Crystal record: CdSiPAs (Cc)

The starting structure is a calculated one from the Open Quantum Materials Database.

Method
The geometry is from HSE06 (our DFT code, 420 eV cutoff) under symmetry constraints. Single-point runs followed with r2SCAN+D3(BJ) (our DFT code). Values from r2SCAN (our DFT code) and the machine-learned potential PET-OMat-S follow a separate relaxation.

Computing times, on virtual CPUs of a shared Intel Xeon server
Method | k-points | One run
HSE06 (our DFT code) | 5×5×5 | 4.8 min on 2 CPUs
HSE06 (VASP) | 3×3×3 | not given
r2SCAN (our DFT code) | 5×5×5 | 2.8 min on 1 CPU
r2SCAN+D3(BJ) (our DFT code) | 5×5×5 | 2.4 min on 1 CPU
SCAN+rVV10 (VASP) | 5×5×5 | not given
HISS (our DFT code) | 3×3×3 | 2.8 min on 1 CPU
PET-OMat-S | n/a | under 1 s on 1 CPU
One run is the wall time to compute the 8-atom cell from scratch, at fixed geometry with those k-points, plus any analysis of its bands, orbitals and charges, which differs between methods. Semilocal runs correct the energies, forces and stresses of HSE06 (VASP) for a coarse k-mesh, and a single run's time leaves them out.

The formation energy's elemental references include orthorhombic P.

Structure
data_CdSiPAs
_symmetry_space_group_name_H-M 'Cc'
_symmetry_Int_Tables_number 9
_cell_length_a 8.211
_cell_length_b 8.212
_cell_length_c 6.7
_cell_angle_alpha 90
_cell_angle_beta 126.97
_cell_angle_gamma 90
loop_
_atom_site_label
_atom_site_fract_x
_atom_site_fract_y
_atom_site_fract_z
Si1 0.4866 0.1198 0
P1 0.3876 0.1008 0.2493
As1 0.3448 0.6445 0.2509
Cd1 0.4996 0.6331 0.0003

Cd has 2 As at 2.65 and 2 P at 2.57 Å; Si has 2 As at 2.36 and 2 P at 2.26 Å.

Stability
At 0 K, PBEsol in our DFT code finds no imaginary vibration at the zone centre.

Properties
Property | Method and value
Band gap (eV) | HSE06 gives 1.83, r2SCAN gives 1.47, r2SCAN+D3(BJ) gives 1.48
Formation energy (eV/atom) | HSE06 gives −0.240, r2SCAN gives −0.246, PET-OMat-S gives −0.162
Volume per atom (Å³) | HSE06 gives 22.56, r2SCAN gives 22.54, PET-OMat-S gives 23.16
Bulk modulus (GPa) | PET-OMat-S gives 66
Harmonic-mean electron mass (m_e) | r2SCAN gives 0.351
Harmonic-mean hole mass (m_e) | r2SCAN gives 0.22

In HSE06 the gap is direct; the valence edge is mainly As p and P p.